Computed properties of Ag8B3C (Pm-3m)

This crystal was built from Pd2B (Pnnm) by replacing Pd by Ag, then replacing 25% of the B by C in an ordered pattern.

Structure relaxed by r2SCAN in our DFT code. Also run on that structure: the hybrid HSE06 (our DFT code). Relaxed separately: PBEsol (our DFT code).

Computing times, on virtual CPUs of a shared AMD EPYC server
Method | k-points | One run
r2SCAN (our DFT code) | 6×6×6 | 44 s on 1 CPU
r2SCAN (VASP) | 6×6×6 | not given
PBEsol (our DFT code) | 6×6×6 | 21 s on 1 CPU
r2SCAN+rVV10 (VASP) | 6×6×6 | not given
mBEEF (VASP) | 6×6×6 | not given
HSE06 (our DFT code) | 6×6×6 | 38 s on 8 CPUs
HISS (our DFT code) | 6×6×6 | 40 s on 8 CPUs
One run is the wall time to compute the 12-atom cell from scratch, at fixed geometry with those k-points, plus any analysis of its bands, orbitals and charges, which differs between methods.

A machine-learned potential finds that this structure, once disturbed, distorts and gains at least 78 meV per atom. The formation energy's elemental references include diamond-cubic C. HSE06 tends to make a metal's bands too wide and its moments too large, so a GGA is often nearer to measurement. The density of states is a broadened average over interpolated bands, and can be 20% or more from the value at the Fermi level itself.

Formation energy (eV/atom): r2SCAN gives 0.980, PBEsol gives 0.922
Volume per atom (Å³): r2SCAN gives 14.57, PBEsol gives 14.10
Bulk modulus (GPa): PBEsol gives 141
Density of states within 0.4 eV of E_F (states/eV per atom): r2SCAN gives 0.43, HSE06 gives 0.37, PBEsol gives 0.44

It has no band gap in r2SCAN, and the states at the Fermi level are mainly B p and Ag d. It has none in HSE06 or HISS either.

At 0 K, PBEsol finds it unstable, with imaginary vibration at the zone centre (down to 41i cm⁻¹). In r2SCAN it is unstable against its elements.

The crystal is cubic (Pm-3m). Its primitive cell in fractional coordinates:
a, b, c = 5.592, 5.592, 5.592 Å; α, β, γ = 90°, 90°, 90°
C 0 0 0
B 0 0.5 0.5
B 0.5 0 0.5
B 0.5 0.5 0
Ag 0.2509 0.2509 0.2509
Ag 0.2509 0.7491 0.7491
Ag 0.7491 0.2509 0.7491
Ag 0.7491 0.7491 0.2509
Ag 0.7491 0.7491 0.7491
Ag 0.7491 0.2509 0.2509
Ag 0.2509 0.7491 0.2509
Ag 0.2509 0.2509 0.7491